InB3P2Sb2 (Cmm2)

InB3P2Sb2 was derived from AlB3P2Sb2 (Cmm2; itself made from BP by substitution) by replacing Al by In.

We optimised the atoms and lattice with plane-wave r2SCAN in VASP, keeping the symmetry. We then ran the hybrid HSE06 (VASP) on the result. For comparison we relaxed it with PBEsol (VASP) and the machine-learned potential PET-OMAD-S.

Computing times, on virtual CPUs of a shared Intel Xeon server
Method | k-points | One run
r2SCAN (VASP) | 8×8×8 | 4.2 min on 2 CPUs
PBEsol (VASP) | 8×8×8 | 2.8 min on 1 CPU
HSE06 (VASP) | 8×8×8 | 32 min on 16 CPUs
PET-OMAD-S | n/a | under 1 s on 1 CPU
One run is the wall time to compute the 8-atom cell from scratch, at fixed geometry with those k-points, plus any analysis of its bands, orbitals and charges, which differs between methods. HSE06 (VASP) takes its exact exchange from every second k-point along each axis.

The cell's proportions changed by 31% as it relaxed. A machine-learned potential finds that this structure, once disturbed, distorts and gains at least 127 meV per atom. The formation energy's elemental references include orthorhombic P. HSE06 tends to make a metal's bands too wide and its moments too large, so a GGA is often nearer to measurement. The density of states is a broadened average over interpolated bands, and can be 20% or more from the value at the Fermi level itself.

Property | r2SCAN | HSE06 | PBEsol | PET-OMAD-S
Formation energy (eV/atom) | 0.298 | n/a | 0.334 | 0.337
Volume per atom (Å³) | 18.98 | n/a | 18.30 | 18.27
Density of states at E_F (states/eV per atom) | 0.42 | 0.34 | 0.42 | n/a
Highest phonon at Γ (cm⁻¹) | n/a | n/a | 837 | 814

It has no band gap in r2SCAN. It has none in HSE06 either.

At 0 K, PBEsol finds it unstable, with imaginary vibration at the zone centre (down to 164i cm⁻¹). In r2SCAN it is unstable against its elements.

The crystal is orthorhombic (Cmm2). Its primitive cell in JSON:
{"lattice_angstrom": [[3.2109, -3.7542, 0.0], [3.2109, 3.7542, 0.0], [0.0, 0.0, 6.2993]], "species": ["B", "B", "B", "In", "P", "P", "Sb", "Sb"], "fractional": [[0.0, 0.0, 0.8355], [0.5, 0.0, 0.5466], [0.0, 0.5, 0.5466], [0.5, 0.5, 0.966], [0.7725, 0.2275, 0.7205], [0.2275, 0.7725, 0.7205], [0.2291, 0.2291, 0.3321], [0.7709, 0.7709, 0.3321]]}